Magnetic moments of Cs2Ni6O7 (Pnnm)

The starting structure is that of K2Zn6O7 (P42nm), with Zn replaced by Ni, and K replaced by Cs.

VASP relaxed the atoms and the lattice in PBE+U, with PBE PAW potentials (O, Ni_pv, Cs_sv), a 520 eV cutoff, Gaussian smearing of 0.05 eV, U = 6.2 eV on Ni d and 2×2×6 k-points along the computed cell's own vectors. r2SCAN was run once at that geometry, with no U, from the same starting spins. The spins are collinear and spin–orbit coupling is left out, so no moment has an orbital part. An atom's moment is the part within a sphere round it, so the atoms' moments needn't add up to the cell's. In a test, such moments on V to Ni lay typically 0.2 to 0.4 μB from measured ordered moments. In a test, a search of spin orders like the one below ended with antiparallel spins for three in four known antiferromagnets, and with parallel ones for seven in eight ferromagnets.

Computing times, on virtual CPUs of a shared Intel Xeon server
Method | k-points | Work | Runs | Total CPU time
PBE+U (VASP) | 2×2×6 | 1 cell of 30 atoms, relaxed | 16 | 37 h
r2SCAN (VASP) | 2×2×6 | 1 cell of 30 atoms, fixed geometry | 1 | 4 h
A total includes any relaxation, mostly from another method's geometry, and further runs for band edges, spin states, other properties or references, whose cells and meshes can differ.

The atoms moved far, or the cell changed much in shape, as it relaxed. So its bonds may not be those of the starting structure. The PBE+U formation energy is against the pure elements, each relaxed by the same method but with no U on Ni. It includes the fitted corrections of Wang et al. (2021) that the Materials Project uses: −0.687 eV for each O and −2.541 eV for each Ni. In a test on known compounds, such values lay typically 0.05 eV per atom from measured enthalpies, and over 0.18 in one case of ten. It doesn't show whether the crystal is stable against other compounds.

Property | Method and value
Net spin moment of the 30-atom cell | PBE+U gives 0.00 μB, r2SCAN gives 0.01 μB
Formation energy | PBE+U gives −1.084 eV/atom
Volume | PBE+U gives 13.80 Å³ per atom

In PBE+U the state given has antiparallel spins that cancel, and a gap at the computed k-points. Its spins started with sizes of 3 μB on Ni. The crystal was first relaxed from a start with parallel spins, and two other patterns of signs were then tried at that geometry. The lower lay 14 meV per atom of Ni below the first state, so it was relaxed in its turn and is the one given. The first had parallel spins, with a net moment of 24.00 μB for this cell. An order that wasn't tried may lie lower. The relaxation kept the symmetry of the atoms and their starting spins. Any distortions of under 0.02 Å were then averaged out. The crystal started in the space group P42nm and ended in Pnnm. That change may belong to this one state at 0 K, and need not be seen in a sample.

The crystal is orthorhombic (Pnnm). Its 30-atom cell in fractional coordinates:
a, b, c = 10.401, 10.303, 3.863 Å; α, β, γ = 90°, 90°, 90°
O 0.0449 0.3612 0.5009
O 0.1778 0.5223 0.0009
O 0.3222 0.0223 0.5009
O 0.8222 0.4777 0.0009
O 0.6881 0.3268 0.5009
O 0.5 0.5 0.0009
O 0.1881 0.1732 0.0009
O 0.3119 0.6732 0.5009
O 0.8119 0.8268 0.0009
O 0.9551 0.6388 0.5009
O 0.4551 0.8612 0.0009
O 0 0 0.5009
O 0.6778 0.9777 0.5009
O 0.5449 0.1388 0.0009
Ni 0.601 0.153 0.5009
Ni 0.101 0.347 0.0009
Ni 0.8507 0.8855 0.5009
Ni 0.1343 0.5568 0.5009
Ni 0.6493 0.3855 0.0009
Ni 0.899 0.653 0.0009
Ni 0.1493 0.1145 0.5009
Ni 0.3657 0.0568 0.0009
Ni 0.3507 0.6145 0.0009
Ni 0.399 0.847 0.5009
Ni 0.6343 0.9432 0.0009
Ni 0.8657 0.4432 0.5009
Cs 0.3715 0.3457 0.5009
Cs 0.8715 0.1543 0.0009
Cs 0.6285 0.6543 0.5009
Cs 0.1285 0.8457 0.0009

Spin moments in μB, in the same order of atoms:
PBE+U: 0.06 0.06 −0.06 −0.06 0.06 0.00 0.06 −0.06 −0.06 −0.06 −0.06 0.00 0.06 0.06 1.75 1.75 −1.76 1.77 1.76 −1.75 1.76 −1.77 −1.76 −1.75 1.77 −1.77 0.01 0.01 −0.01 −0.01
r2SCAN: −0.10 −0.11 0.11 0.11 −0.11 0.00 −0.11 0.11 0.11 0.10 0.10 0.00 −0.11 −0.10 −1.57 −1.57 1.58 −1.61 −1.58 1.57 −1.58 1.62 1.58 1.57 −1.61 1.62 −0.01 −0.01 0.01 0.01